Orthorhombic Pb2MgSbBi from first principles

This crystal was built from Ca2MgSbBi (Cmc21) by replacing Ca by Pb.

How was it computed?
The geometry is from PBEsol (VASP, 450 eV cutoff) under symmetry constraints. Values from the machine-learned potential MACE-MPA-0, r2SCAN (VASP) and GAM (VASP) follow a separate relaxation.

Computing times, on virtual CPUs of a shared Intel Xeon server
Method | k-points | One run
PBEsol (VASP) | 7×5×7 | 3.5 min on 2 CPUs
GAM (VASP) | 7×5×7 | 2.8 min on 4 CPUs
r2SCAN (VASP) | 7×5×7 | 2.3 min on 6 CPUs
HSE06 (VASP) | 4×3×4 | 16 min on 16 CPUs
MACE-MPA-0 | n/a | under 1 s on 1 CPU
One run is the wall time to compute the 10-atom cell from scratch, at fixed geometry with those k-points, plus any analysis of its bands, orbitals and charges, which differs between methods.

Spin-orbit coupling is left out of the properties listed below, though the crystal holds Bi, Pb and Sb. GAM is a nonseparable gradient functional of the Minnesota family, made for molecules, including those with transition metals. GAM typically makes a semiconductor's gap 0.7 eV too narrow. A review of the runs doubts the band gap from HSE06 (VASP), as the result may owe much to the strain of another method's geometry.

Where are the atoms?
data_Pb2MgSbBi
_symmetry_space_group_name_H-M 'Cmc21'
_symmetry_Int_Tables_number 36
_cell_length_a 4.791
_cell_length_b 17.644
_cell_length_c 7.198
_cell_angle_alpha 90
_cell_angle_beta 90
_cell_angle_gamma 90
loop_
_atom_site_label
_atom_site_fract_x
_atom_site_fract_y
_atom_site_fract_z
Mg1 0 0.5952 0.3315
Pb1 0 0.0234 0.0164
Pb2 0 0.1903 0.6619
Sb1 0 0.4295 0.2333
Bi1 0 0.1834 0.2163

What is known of its stability?
At 0 K, PBEsol finds no imaginary vibration at the zone centre.

What does the calculation predict?
Property | PBEsol | MACE-MPA-0 | r2SCAN | GAM
Band gap (eV) | 0.00 | n/a | 0.17 | 0.00
Formation energy (eV/atom) | −0.077 | −0.065 | n/a | 0.108
Volume per atom (Å³) | 30.42 | 32.82 | 32.36 | 32.86
Bulk modulus (GPa) | 33 | 30 | 32 | 19
Shear modulus (GPa) | 14 | 9 | 15 | 10
Debye temperature from elasticity (K) | 140 | 114 | 144 | 115
Highest TO phonon at Γ (cm⁻¹) | 200 | 189 | 209 | 201

It has no band gap in PBEsol.